Relaxed structures: CoCuAl2

Films of CoCuAl2 with (110) faces were cut to different thicknesses. Each has the bulk's composition, and bare surfaces. The in-plane lattice was held at the bulk's, and all atoms relaxed.

The (110) surface of CoCuAl2 (P4/mmm), 4.0 Å film, spin-polarized, relaxed in PBEsol:
8
Lattice="5.9063 0 0 0 4.0415 0 0 0 15.0208" pbc="T T F"
Al 1.564 0 6.478
Al 4.343 0 6.478
Cu 0 2.021 6.492
Co 2.953 2.021 6.535
Cu 0 0 8.529
Co 2.953 0 8.486
Al 1.564 2.021 8.542
Al 4.343 2.021 8.542

The (110) surface of CoCuAl2 (P4/mmm), 6.1 Å film, spin-polarized, relaxed in PBEsol:
12
Lattice="5.9063 0 0 0 4.0415 0 0 0 17.0415" pbc="T T F"
Al 1.571 0 6.424
Al 4.335 0 6.424
Cu 0 2.021 6.511
Co 2.953 2.021 6.598
Cu 0 0 8.521
Co 2.953 0 8.521
Al 1.565 2.021 8.521
Al 4.342 2.021 8.521
Co 2.953 2.021 10.443
Cu 0 2.021 10.531
Al 1.571 0 10.617
Al 4.335 0 10.617

The (110) surface of CoCuAl2 (P4/mmm), 8.1 Å film, spin-polarized, relaxed in PBEsol:
16
Lattice="5.9063 0 0 0 4.0415 0 0 0 19.0623" pbc="T T F"
Al 1.575 0 6.415
Al 4.332 0 6.415
Cu 0 2.021 6.508
Co 2.953 2.021 6.6
Cu 0 0 8.53
Al 1.57 2.021 8.505
Al 4.336 2.021 8.505
Co 2.953 0 8.555
Cu 0 2.021 10.533
Co 2.953 2.021 10.507
Al 1.57 0 10.558
Al 4.336 0 10.558
Co 2.953 0 12.463
Cu 0 0 12.554
Al 1.575 2.021 12.647
Al 4.332 2.021 12.647

The (110) surface of CoCuAl2 (P4/mmm), 10.1 Å film, spin-polarized, relaxed in PBEsol:
20
Lattice="5.9063 0 0 0 4.0415 0 0 0 21.083" pbc="T T F"
Al 1.575 0 6.415
Al 4.331 0 6.415
Cu 0 2.021 6.514
Co 2.953 2.021 6.597
Cu 0 0 8.519
Al 1.568 2.021 8.504
Al 4.338 2.021 8.504
Co 2.953 0 8.563
Al 1.567 0 10.542
Al 4.34 0 10.542
Cu 0 2.021 10.542
Co 2.953 2.021 10.542
Co 2.953 0 12.52
Cu 0 0 12.564
Al 1.568 2.021 12.579
Al 4.338 2.021 12.579
Co 2.953 2.021 14.486
Cu 0 2.021 14.569
Al 1.575 0 14.668
Al 4.331 0 14.668
